Monoclinic Sr2Mg2Pd2SnGe3 from first principles

This crystal was modelled from SrMgPdGe2 (I-4m2) by replacing 25% of the Ge by Sn in an ordered pattern.

Method
We optimised the atoms and lattice with plane-wave r2SCAN, keeping the symmetry. For comparison we relaxed it with the hybrid HISS and PBEsol.

Computing times, on virtual CPUs of a shared AMD EPYC server
Method | k-points | One run
r2SCAN | 6×6×6 | 3.2 min on 1 CPU
PBEsol | 6×6×6 | 87 s on 1 CPU
HISS | 6×6×6 | 97 s on 8 CPUs
One run is the wall time to compute the 10-atom cell from scratch, at fixed geometry with those k-points, plus any analysis of its bands, orbitals and charges, which differs between methods.

HISS tends to make a metal's bands too wide and its moments too large, so a GGA is often nearer to measurement. HISS is a doubly range-separated hybrid on PBE, with exact exchange only at middle range. The density of states is a broadened average over interpolated bands, and can be 20% or more from the value at the Fermi level itself.

Structure
The crystal is monoclinic (C2). Its primitive cell in JSON:
{"lattice_angstrom": [[4.3669, 0.0, 4.4125], [-4.3773, 0.0, 4.423], [-2.1834, -5.6691, -2.2063]], "species": ["Mg", "Mg", "Sn", "Ge", "Ge", "Ge", "Sr", "Sr", "Pd", "Pd"], "fractional": [[0.0222, 0.2695, 0.5062], [0.4839, 0.7305, 0.5062], [0.6214, 0.0, 0.2427], [0.1055, 0.5, 0.2111], [0.8853, 0.5, 0.7707], [0.3826, 0.0, 0.7651], [0.9911, 0.0, 0.9823], [0.5008, 0.5, 0.0016], [0.4882, 0.2657, 0.5071], [0.0189, 0.7343, 0.5071]]}

Properties
Property | Method and value
Formation energy (eV/atom) | r2SCAN gives −0.628, PBEsol gives −0.610
Volume per atom (Å³) | r2SCAN gives 21.90, HISS gives 21.82, PBEsol gives 21.37
Bulk modulus (GPa) | PBEsol gives 68
Density of states within 0.4 eV of E_F (states/eV per atom) | r2SCAN gives 0.38, HISS gives 0.29, PBEsol gives 0.40

It has no band gap in r2SCAN. It has none in HISS either.

Stability
At 0 K, r2SCAN finds no imaginary vibration at the zone centre. Its r2SCAN energy of mixing from SrMgPdGe2 and SrMgPdSn2 in the I-4m2 structure is +5 meV/atom.